Relaxed structures: In6PtGe2O9

Biaxial strain was applied to In6PtGe2O9 in the (001) plane. Positive strain is tensile. The atoms and the rest of the lattice relaxed, so that the only stress is the imposed one.

In6PtGe2O9 (Fm-3m), relaxed in PBE (Quantum ESPRESSO):
{"group": "Fm-3m", "cell": {"a": 10.225}, "sites": [["Ge", "8c", 0.25, 0.25, 0.25], ["In", "24e", 0, 0, 0.2611], ["O", "4b", 0, 0, 0.5], ["O", "32f", 0.1495, 0.1495, 0.3505], ["Pt", "4a", 0, 0, 0]]}

In6PtGe2O9 (Fm-3m), +0.5% biaxial strain in the (001) plane, relaxed in PBE (Quantum ESPRESSO):
{"group": "I4/mmm", "cell": {"a": 7.266, "c": 10.166}, "sites": [["Ge", "4d", 0, 0.5, 0.25], ["In", "4e", 0, 0, 0.2624], ["In", "8h", 0.2395, 0.2395, 0.5], ["O", "2b", 0, 0, 0.5], ["O", "16n", 0, 0.2995, 0.3509], ["Pt", "2a", 0, 0, 0]]}

In6PtGe2O9 (Fm-3m), +1% biaxial strain in the (001) plane, relaxed in PBE (Quantum ESPRESSO):
{"group": "I4/mmm", "cell": {"a": 7.302, "c": 10.109}, "sites": [["Ge", "4d", 0, 0.5, 0.25], ["In", "4e", 0, 0, 0.2637], ["In", "8h", 0.2401, 0.2401, 0.5], ["O", "2b", 0, 0, 0.5], ["O", "16n", 0, 0.3, 0.3513], ["Pt", "2a", 0, 0, 0]]}

In6PtGe2O9 (Fm-3m), +1.5% biaxial strain in the (001) plane, relaxed in PBE (Quantum ESPRESSO):
{"group": "I4/mmm", "cell": {"a": 7.339, "c": 10.055}, "sites": [["Ge", "4d", 0, 0.5, 0.25], ["In", "4e", 0, 0, 0.2649], ["In", "8h", 0.2406, 0.2406, 0.5], ["O", "2b", 0, 0, 0.5], ["O", "16n", 0, 0.3006, 0.3516], ["Pt", "2a", 0, 0, 0]]}

In6PtGe2O9 (Fm-3m), +1.5% biaxial strain in the (001) plane, other dimensions held, relaxed in PBE (Quantum ESPRESSO):
{"group": "I4/mmm", "cell": {"a": 7.339, "c": 10.225}, "sites": [["Ge", "4d", 0, 0.5, 0.25], ["In", "4e", 0, 0, 0.2632], ["In", "8h", 0.2394, 0.2394, 0.5], ["O", "2b", 0, 0, 0.5], ["O", "16n", 0, 0.3005, 0.3507], ["Pt", "2a", 0, 0, 0]]}
